Crystal record: Al4PAs3 (R3m)

This crystal was modelled from Ga4PAs3 (R3m; itself made from GaAs by substitution) by replacing Ga by Al.

The geometry is from PBEsol (VASP, 450 eV cutoff) under symmetry constraints. Single-point runs followed with G0W0@PBE (VASP) and LAK (VASP). Values from the machine-learned potential MACE-MPA-0 follow a separate relaxation.

Computing times, on virtual CPUs of a shared server
Method | k-points | One run
PBEsol (VASP) | 7×7×7 | 3.3 min on 1 CPU
LAK (VASP) | 7×7×7 | 8.6 min on 2 CPUs
G0W0@PBE (VASP) | 3×3×3 | 6.6 min on 16 CPUs
MACE-MPA-0 | n/a | under 1 s on 1 CPU
One run is the wall time to compute the 8-atom cell from scratch, at fixed geometry with those k-points, plus any analysis of its bands, orbitals and charges, which differs between methods.

The G0W0@PBE k-mesh misses a band edge, which was reached by a step of 0.55 eV along the PBEsol bands. The formation energy's elemental references include orthorhombic P.

data_Al4PAs3
_symmetry_space_group_name_H-M 'R3m'
_symmetry_Int_Tables_number 160
_cell_length_a 3.98
_cell_length_b 3.98
_cell_length_c 38.99
_cell_angle_alpha 90
_cell_angle_beta 90
_cell_angle_gamma 120
loop_
_atom_site_label
_atom_site_fract_x
_atom_site_fract_y
_atom_site_fract_z
P1 0 0 0.5627
Al1 0 0 0.9994
Al2 0 0 0.7506
Al3 0 0 0.5019
Al4 0 0 0.2482
As1 0 0 0.0624
As2 0 0 0.8136
As3 0 0 0.3112

Band gap (eV): PBEsol gives 1.27, G0W0@PBE gives 2.05, LAK gives 2.10
Formation energy (eV/atom): PBEsol gives −0.463, MACE-MPA-0 gives −0.514
Volume per atom (Å³): PBEsol gives 22.29, MACE-MPA-0 gives 22.66
Bulk modulus (GPa): MACE-MPA-0 gives 87
Harmonic-mean electron mass (m_e): PBEsol gives 0.316
Harmonic-mean hole mass (m_e): PBEsol gives 0.26

In PBEsol the gap is indirect; the valence edge is mainly As p; the conduction edge is mainly Al p and As s.

At 0 K, MACE-MPA-0 finds no imaginary vibration in a supercell of 32 atoms.